MnAl3BC2 (P63/mmc)

The starting structure is that of ScAl3C3 (P63/mmc), with Sc replaced by Mn, and the C on one of its sites replaced by B.

VASP relaxed the atoms and the lattice in PBE, with PBE PAW potentials (B, C, Al, Mn_pv), a 520 eV cutoff, Gaussian smearing of 0.1 eV and 9×9×2 k-points along the computed cell's own vectors. The spins are collinear and spin–orbit coupling is left out, so no moment has an orbital part. An atom's moment is the part within a sphere round it, so the atoms' moments needn't add up to the cell's. In a test, such moments on V to Ni lay typically 0.2 to 0.4 μB from measured ordered moments. In a test, a search of spin orders like the one below ended with antiparallel spins for three in four known antiferromagnets, and with parallel ones for seven in eight ferromagnets.

Computing times, on virtual CPUs of a shared server
Method | k-points | Work | Runs | Total CPU time
PBE (VASP) | 9×9×2 | 1 cell of 14 atoms, relaxed | 5 | 1.7 h
A total includes any relaxation, mostly from another method's geometry, and further runs for band edges, spin states, other properties or references, whose cells and meshes can differ.

A machine-learned potential finds that the relaxed structure, once disturbed, distorts and gains about 70 meV per atom or more. The PBE formation energy is against the pure elements, each relaxed by the same method, and has no fitted corrections. In a test on known compounds, such values lay typically 0.05 eV per atom from measured enthalpies, and over 0.18 in one case of ten.

Property | Method and value
Net spin moment of the 14-atom cell | PBE gives 4.95 μB
Formation energy | PBE gives 0.362 eV/atom
Volume | PBE gives 11.37 Å³ per atom

In PBE the state given has parallel spins, and no gap or one of under 0.1 eV. Its spins started with sizes of 4 μB on Mn. The crystal was first relaxed from a start with parallel spins, and two other patterns of signs were then tried at that geometry. The first state is the one given. The nearest other had antiparallel spins that cancel, and lay 4 meV per atom of Mn above it. So small a difference leaves the true order open. The relaxation kept the symmetry of the atoms and their starting spins. Any distortions of under 0.02 Å were then averaged out.

As the formation energy is positive, the crystal is unstable against its elements in this method.

The crystal is hexagonal, P63/mmc (No. 194), with a = 3.381 Å, c = 16.075 Å. These and the sites are of the conventional cell, and the computed one has 14 atoms.

Element | Site | Position | Spin moment in PBE (μB)
B | 2c | 1/3, 2/3, 1/4 | −0.04
C | 4f | 2/3, 1/3, 0.0731 | −0.03
Al | 4f | 1/3, 2/3, 0.1192 | −0.01
Al | 2d | 2/3, 1/3, 1/4 | −0.01
Mn | 2a | 0, 0, 0 | 2.63